Crystal record: Ta5W2 (C2/m)

Ta5W2 was built from Ta5Mo2 (C2/m) by replacing Mo by W.

Structure relaxed by r2SCAN in a DFT program. Relaxed separately: the hybrid HSE06, PBEsol and the machine-learned potential MACE-MPA-0.

Computing times, on virtual CPUs of a shared AMD EPYC server
Method | k-points | One run
r2SCAN | 12×12×5 | 1.9 min on 1 CPU
PBEsol | 12×12×5 | 88 s on 1 CPU
r2SCAN+rVV10 | 12×12×5 | 69 s on 1 CPU
HSE06 | 10×10×4 | 57 s on 8 CPUs
MACE-MPA-0 | n/a | under 1 s on 1 CPU
One run is the wall time to compute the 7-atom cell from scratch, at fixed geometry with those k-points, plus any analysis of its bands, orbitals and charges, which differs between methods.

HSE06 tends to make a metal's bands too wide and its moments too large, so a GGA is often nearer to measurement. The density of states is a broadened average over interpolated bands, and can be 20% or more from the value at the Fermi level itself.

The crystal is monoclinic (C2/m). Its primitive cell in POSCAR format:
Ta5W2
1.0
5.1641 -1.628 0.0032
5.1641 1.628 0.0032
-1.1232 0 7.2263
W Ta
2 5
Direct
0.4293 0.4293 0.2828
0.5707 0.5707 0.7172
0 0 0
0.1369 0.1369 0.4317
0.8631 0.8631 0.5683
0.2773 0.2773 0.8502
0.7227 0.7227 0.1498

Property | Method and value
Formation energy (eV/atom) | r2SCAN gives −0.069, HSE06 gives −0.084, PBEsol gives −0.065, MACE-MPA-0 gives −0.071
Volume per atom (Å³) | r2SCAN gives 17.36, HSE06 gives 17.37, PBEsol gives 17.02, MACE-MPA-0 gives 17.54
Bulk modulus (GPa) | r2SCAN gives 229, HSE06 gives 231, PBEsol gives 233, MACE-MPA-0 gives 252
Density of states at E_F (states/eV per atom) | r2SCAN gives 0.88, HSE06 gives 0.70, PBEsol gives 0.92
Shear modulus (GPa) | r2SCAN gives 82, HSE06 gives 90, PBEsol gives 81, MACE-MPA-0 gives 71
Debye temperature from elasticity (K) | r2SCAN gives 281, HSE06 gives 293, PBEsol gives 279, MACE-MPA-0 gives 263
Highest phonon at Γ (cm⁻¹) | HSE06 gives 180, PBEsol gives 181, MACE-MPA-0 gives 168

It has no band gap in r2SCAN, and the states at the Fermi level are mainly Ta d and W d. It has none in HSE06 either.

At 0 K, PBEsol finds no imaginary vibration at the zone centre.